Relaxed structures: Cr2O3

In Cr2O3, every Cr atom was replaced by Ti or In. Each began in the structure of Cr2O3, and the atoms and the lattice relaxed within its symmetry.

Cr2O3 (R-3c), spin-polarized, relaxed in BLYP (VASP):
{"group": "R-3c", "cell": {"a": 5.015, "c": 13.923}, "sites": [["Cr", "12c", 0, 0, 0.1536], ["O", "18e", 0, 0.3093, 0.75]]}

Ti2O3 (R-3c), relaxed in PBEsol (GPAW):
{"group": "R-3c", "cell": {"a": 5.05, "c": 13.901}, "sites": [["O", "18e", 0, 0.3117, 0.25], ["Ti", "12c", 0, 0, 0.1545]]}

Ti2O3 (R-3c), relaxed in BLYP (VASP):
{"group": "R-3c", "cell": {"a": 5.158, "c": 14.144}, "sites": [["O", "18e", 0, 0.3121, 0.75], ["Ti", "12c", 0, 0, 0.1541]]}

In2O3 (R-3c), relaxed in BLYP (VASP):
{"group": "R-3c", "cell": {"a": 5.636, "c": 14.969}, "sites": [["In", "12c", 0, 0, 0.1429], ["O", "18e", 0, 0.297, 0.25]]}
